Relaxed structures: Bi5SbS2Te7

Sheets with different numbers of layers were taken from layered Bi5SbS2Te7, stacked as in the bulk. Each sheet stands free in vacuum, and its atoms and in-plane lattice relaxed.

Bi5SbS2Te7 (Cm), relaxed in rVV10:
{"group": "Cm", "cell": {"a": 20.665, "b": 4.381, "c": 14.188, "beta": 127.66}, "sites": [["Bi", "2a", 0.0342, 0.5, 0.8578], ["Bi", "2a", 0.1345, 0, 0.4807], ["Bi", "2a", 0.2036, 0, 0.2074], ["Bi", "2a", 0.2985, 0.5, 0.7939], ["Bi", "2a", 0.4653, 0, 0.1417], ["S", "2a", 0.1326, 0.5, 0.6049], ["S", "2a", 0.3695, 0, 0.4034], ["Sb", "2a", 0.3656, 0.5, 0.5202], ["Te", "2a", 0.0012, 0, 0.0006], ["Te", "2a", 0.0486, 0, 0.7145], ["Te", "2a", 0.1629, 0.5, 0.3389], ["Te", "2a", 0.2229, 0.5, 0.072], ["Te", "2a", 0.2766, 0, 0.926], ["Te", "2a", 0.3375, 0, 0.6584], ["Te", "2a", 0.4466, 0.5, 0.2796]]}

A sheet of Bi5SbS2Te7 (Cm), 1 layer, relaxed in r2SCAN+D3(BJ):
15
Lattice="11.2838 0.0028 0 -0.8089 4.1925 0 0 0 20.8606" pbc="T T F"
Te 0.908 2.349 6.616
Te 8.028 3.723 6.595
S 4.796 0.925 7.047
Bi 9.694 1.87 8.335
Bi 2.506 0.484 8.396
Bi 5.564 3.248 8.36
Te 7.238 1.396 10.36
Te 10.469 4.194 10.48
Te 3.244 2.8 10.573
Sb 4.906 0.947 12.507
Bi 7.954 3.709 12.533
Bi 0.794 2.327 12.579
S 5.58 3.251 13.782
Te 2.555 0.493 14.269
Te 9.564 1.845 14.308

A sheet of Bi5SbS2Te7 (Cm), 1 layer, relaxed in rVV10:
15
Lattice="11.4749 0.0026 0 -0.8227 4.2639 0 0 0 20.8606" pbc="T T F"
Te 0.922 2.389 6.55
Te 8.165 3.787 6.528
S 4.877 0.941 6.98
Bi 9.861 1.903 8.297
Bi 5.657 3.303 8.315
Bi 2.549 0.492 8.358
Te 7.362 1.42 10.355
Te 10.647 4.266 10.477
Te 3.297 2.847 10.574
Sb 4.991 0.963 12.553
Bi 0.803 2.366 12.621
Bi 8.089 3.772 12.568
S 5.683 3.308 13.851
Te 2.588 0.499 14.34
Te 9.726 1.876 14.372

A sheet of Bi5SbS2Te7 (Cm), 2 layers, relaxed in r2SCAN+D3(BJ):
30
Lattice="11.296 0.0011 0 -0.8104 4.2003 0 0 0 31.0816" pbc="T T F"
Te 8.054 3.732 6.532
Te 0.918 2.355 6.565
S 4.8 0.926 6.971
Bi 2.518 0.486 8.338
Bi 9.71 1.873 8.281
Bi 5.572 3.253 8.269
Te 7.237 1.396 10.27
Te 0.007 0.001 10.426
Te 3.269 2.809 10.511
Bi 7.95 3.712 12.412
Sb 4.913 0.948 12.457
Bi 0.834 2.339 12.519
S 5.587 3.256 13.726
Te 2.583 0.498 14.228
Te 9.567 1.846 14.18
Te 6.947 1.34 16.855
Te 10.371 4.179 16.95
S 2.943 2.746 17.342
Bi 4.516 0.871 18.647
Bi 7.81 3.685 18.601
Bi 0.659 2.306 18.738
Te 5.38 3.216 20.645
Te 9.417 1.817 20.75
Te 2.208 0.426 20.887
Bi 6.906 1.332 22.816
Sb 3.053 2.767 22.817
Bi 10.224 4.151 22.852
S 4.54 0.876 24.08
Te 0.684 2.31 24.55
Te 7.709 3.666 24.584

A sheet of Bi5SbS2Te7 (Cm), 2 layers, relaxed in rVV10:
30
Lattice="11.5162 0.0022 0 -0.8258 4.28 0 0 0 31.0816" pbc="T T F"
Te 0.922 2.398 6.548
Te 8.206 3.803 6.506
S 4.875 0.941 6.939
Bi 5.667 3.313 8.247
Bi 2.557 0.493 8.339
Bi 9.888 1.908 8.287
Te 7.36 1.42 10.289
Te -0.001 0 10.461
Te 3.331 2.862 10.554
Sb 5.001 0.965 12.546
Bi 8.09 3.78 12.464
Bi 0.852 2.384 12.594
S 5.701 3.32 13.843
Te 2.615 0.505 14.347
Te 9.744 1.88 14.261
Te 7.081 1.366 16.738
Te 10.586 4.262 16.862
S 3.011 2.801 17.236
Bi 7.96 3.755 18.523
Bi 4.613 0.89 18.569
Bi 0.688 2.352 18.681
Te 5.493 3.279 20.601
Te 9.61 1.854 20.704
Te 2.267 0.437 20.862
Bi 7.051 1.36 22.816
Sb 3.128 2.823 22.838
Bi 10.432 4.232 22.848
S 4.655 0.898 24.114
Te 0.693 2.353 24.579
Te 7.875 3.739 24.602
